Cs4Mg2Cd2Sb3As (Fmm2)

This crystal was derived from Cs2MgCdAs2 (P-4m2) by replacing 75% of the As by Sb in an ordered pattern.

Method
VASP relaxed the cell in r2SCAN, with PBE PAW potentials (Mg, As, Cd, Sb, Cs_sv), a 450 eV cutoff, Gaussian smearing of 0.02 eV. That geometry also served for the hybrid HSE06 (VASP). A copy was also relaxed with PBEsol (VASP).

Computing times, on virtual CPUs of a shared Intel Xeon server
Method | k-points | One run
r2SCAN (VASP) | 4×4×4 | 6.8 min on 2 CPUs
PBEsol (VASP) | 4×4×4 | 4.6 min on 1 CPU
HSE06 (VASP) | 2×2×2 | 2.8 min on 8 CPUs
One run is the wall time to compute the 12-atom cell from scratch, at fixed geometry with those k-points, plus any analysis of its bands, orbitals and charges, which differs between methods.

Spin-orbit coupling is left out of the properties listed below, though the crystal holds Sb.

Structure
The crystal is orthorhombic (Fmm2). Its primitive cell in extended XYZ format, in Å:
12
Lattice="-4.8569 4.8793 0 -4.8569 -4.8793 0 4.8569 0 9.0039" pbc="T T T"
Mg -9.615 0 0.047
Mg -4.956 0 0.047
Sb 0 2.44 7.383
Sb 0 -2.44 7.383
Sb -2.428 0 1.646
As -7.285 0 1.541
Cd -7.285 2.391 0.03
Cd -7.285 -2.391 0.03
Cs -4.857 -2.44 3.147
Cs -4.857 2.44 3.147
Cs 2.428 0 5.811
Cs -2.428 0 5.804

Properties
Property | Method and value
Band gap (eV) | r2SCAN gives 0.62, HSE06 gives 0.86, PBEsol gives 0.27
Formation energy (eV/atom) | r2SCAN gives −0.644, PBEsol gives −0.519
Volume per atom (Å³) | r2SCAN gives 35.56, PBEsol gives 34.11
Bulk modulus (GPa) | r2SCAN gives 19, PBEsol gives 19
Harmonic-mean electron mass (m_e) | r2SCAN gives 0.200
Harmonic-mean hole mass (m_e) | r2SCAN gives 0.45

In r2SCAN the gap is indirect; the valence edge is mainly Sb p.

Stability
At 0 K, PBEsol finds no imaginary vibration at the zone centre. Its r2SCAN energy of mixing from Cs2MgCdAs2 and Cs2MgCdSb2 in the P-4m2 structure is +8 meV/atom.